Relaxed structures: LaMnRhGe2

One point defect at a time was put into LaMnRhGe2: Rh vacancy; Mn-on-Rh antisite. The perfect cell has 30 atoms. Its lattice was held, and the atoms relaxed.

A neutral Rh vacancy in LaMnRhGe2 (I-4m2), 30-atom cell, spin-polarized, relaxed in PBEsol:
{"group": "C222", "cell": {"a": 5.789, "b": 17.366, "c": 10.717}, "sites": [["Ge", "4k", 0.25, 0.25, 0.1257], ["Ge", "4k", 0.25, 0.25, 0.3751], ["Ge", "8l", 0.2268, 0.0778, 0.8857], ["Ge", "8l", 0.2482, 0.083, 0.6291], ["La", "4k", 0.25, 0.25, 0.7517], ["La", "8l", 0.2448, 0.4165, 0.2481], ["Mn", "2b", 0, 0.5, 0], ["Mn", "2d", 0, 0, 0.5], ["Mn", "4g", 0, 0.1715, 0], ["Mn", "4h", 0, 0.3344, 0.5], ["Rh", "2c", 0, 0.5, 0.5], ["Rh", "4g", 0, 0.3376, 0], ["Rh", "4h", 0, 0.1657, 0.5]]}

A neutral Mn-on-Rh antisite in LaMnRhGe2 (I-4m2), 30-atom cell, spin-polarized, relaxed in PBEsol:
{"group": "C222", "cell": {"a": 5.789, "b": 17.366, "c": 10.717}, "sites": [["Ge", "4k", 0.25, 0.25, 0.1223], ["Ge", "4k", 0.25, 0.25, 0.373], ["Ge", "8l", 0.242, 0.0801, 0.8761], ["Ge", "8l", 0.2495, 0.0835, 0.6263], ["La", "4k", 0.25, 0.25, 0.7526], ["La", "8l", 0.2484, 0.4166, 0.2494], ["Mn", "2a", 0, 0, 0], ["Mn", "2b", 0, 0.5, 0], ["Mn", "2d", 0, 0, 0.5], ["Mn", "4g", 0, 0.1647, 0], ["Mn", "4h", 0, 0.3333, 0.5], ["Rh", "2c", 0, 0.5, 0.5], ["Rh", "4g", 0, 0.3354, 0], ["Rh", "4h", 0, 0.1672, 0.5]]}
